Relaxed structures: IrSi

In IrSi, one Ir atom in 16 was replaced by Fe, Ni or Pd. All runs used one cell of 32 atoms, in which the atoms and the lattice relaxed.

Fe substituting for Ir in IrSi (P213), 1 in 16, relaxed in r2SCAN (VASP):
{"group": "R3", "cell": {"a": 13.369, "c": 8.157}, "sites": [["Fe", "3a", 0, 0, 0.4087], ["Ir", "9b", 0.0556, 0.1939, 0.1979], ["Ir", "9b", 0.0558, 0.6937, 0.195], ["Ir", "9b", 0.1383, 0.0277, 0.8613], ["Ir", "9b", 0.1405, 0.4462, 0.1939], ["Ir", "9b", 0.1666, 0.3337, 0.7518], ["Si", "3a", 0, 0, 0.0947], ["Si", "9b", 0.0227, 0.891, 0.6278], ["Si", "9b", 0.024, 0.3868, 0.6369], ["Si", "9b", 0.0302, 0.8097, 0.9707], ["Si", "9b", 0.1662, 0.8323, 0.4244], ["Si", "9b", 0.1925, 0.1406, 0.3059]]}

Fe substituting for Ir in IrSi (P213), 1 in 16, relaxed in PBEsol (VASP):
{"group": "R3", "cell": {"a": 13.342, "c": 8.138}, "sites": [["Fe", "3a", 0, 0, 0.9088], ["Ir", "9b", 0.0552, 0.1944, 0.6979], ["Ir", "9b", 0.0556, 0.6943, 0.6953], ["Ir", "9b", 0.1378, 0.027, 0.3617], ["Ir", "9b", 0.1407, 0.4462, 0.6942], ["Ir", "9b", 0.1668, 0.3337, 0.2505], ["Si", "3a", 0, 0, 0.5954], ["Si", "9b", 0.0226, 0.8908, 0.1279], ["Si", "9b", 0.0238, 0.3868, 0.1368], ["Si", "9b", 0.0304, 0.8101, 0.4704], ["Si", "9b", 0.1664, 0.8322, 0.9247], ["Si", "9b", 0.1925, 0.1407, 0.8058]]}

Ni substituting for Ir in IrSi (P213), 1 in 16, relaxed in r2SCAN (VASP):
{"group": "R3", "cell": {"a": 13.351, "c": 8.212}, "sites": [["Ir", "9b", 0.0553, 0.6929, 0.1906], ["Ir", "9b", 0.0555, 0.1925, 0.1974], ["Ir", "9b", 0.1402, 0.0296, 0.8614], ["Ir", "9b", 0.1445, 0.4497, 0.1927], ["Ir", "9b", 0.1646, 0.3334, 0.7522], ["Ni", "3a", 0, 0, 0.4243], ["Si", "3a", 0, 0, 0.0941], ["Si", "9b", 0.0009, 0.5009, 0.0892], ["Si", "9b", 0.0222, 0.385, 0.6381], ["Si", "9b", 0.0237, 0.8868, 0.6363], ["Si", "9b", 0.0306, 0.8102, 0.9693], ["Si", "9b", 0.191, 0.7196, 0.9667]]}

Ni substituting for Ir in IrSi (P213), 1 in 16, relaxed in PBEsol (VASP):
{"group": "R3", "cell": {"a": 13.323, "c": 8.192}, "sites": [["Ir", "9b", 0.0551, 0.6934, 0.9411], ["Ir", "9b", 0.0552, 0.193, 0.9476], ["Ir", "9b", 0.1398, 0.0289, 0.6117], ["Ir", "9b", 0.1448, 0.4498, 0.943], ["Ir", "9b", 0.1649, 0.3335, 0.5012], ["Ni", "3a", 0, 0, 0.1723], ["Si", "3a", 0, 0, 0.8444], ["Si", "9b", 0.0007, 0.5008, 0.8397], ["Si", "9b", 0.022, 0.385, 0.388], ["Si", "9b", 0.0234, 0.8866, 0.3859], ["Si", "9b", 0.0307, 0.8104, 0.7192], ["Si", "9b", 0.1908, 0.7193, 0.717]]}

Pd substituting for Ir in IrSi (P213), 1 in 16, relaxed in r2SCAN (VASP):
{"group": "R3", "cell": {"a": 13.395, "c": 8.246}, "sites": [["Ir", "9b", 0.0001, 0.4978, 0.4189], ["Ir", "9b", 0.0552, 0.6926, 0.19], ["Ir", "9b", 0.0564, 0.193, 0.1947], ["Ir", "9b", 0.1413, 0.0308, 0.8612], ["Ir", "9b", 0.142, 0.447, 0.1935], ["Pd", "3a", 0, 0, 0.4252], ["Si", "3a", 0, 0, 0.0901], ["Si", "9b", 0.002, 0.5009, 0.0882], ["Si", "9b", 0.022, 0.3851, 0.6381], ["Si", "9b", 0.0248, 0.8838, 0.6427], ["Si", "9b", 0.0304, 0.81, 0.9692], ["Si", "9b", 0.1892, 0.7208, 0.9651]]}

Pd substituting for Ir in IrSi (P213), 1 in 16, relaxed in PBEsol (VASP):
{"group": "R3", "cell": {"a": 13.363, "c": 8.224}, "sites": [["Ir", "9b", 0.0001, 0.4979, 0.418], ["Ir", "9b", 0.0549, 0.6931, 0.1906], ["Ir", "9b", 0.056, 0.1934, 0.195], ["Ir", "9b", 0.1407, 0.0299, 0.8616], ["Ir", "9b", 0.1425, 0.4474, 0.1938], ["Pd", "3a", 0, 0, 0.4227], ["Si", "3a", 0, 0, 0.0904], ["Si", "9b", 0.0017, 0.5008, 0.0888], ["Si", "9b", 0.0218, 0.3851, 0.638], ["Si", "9b", 0.0243, 0.8839, 0.6418], ["Si", "9b", 0.0305, 0.8102, 0.9692], ["Si", "9b", 0.189, 0.7206, 0.9655]]}
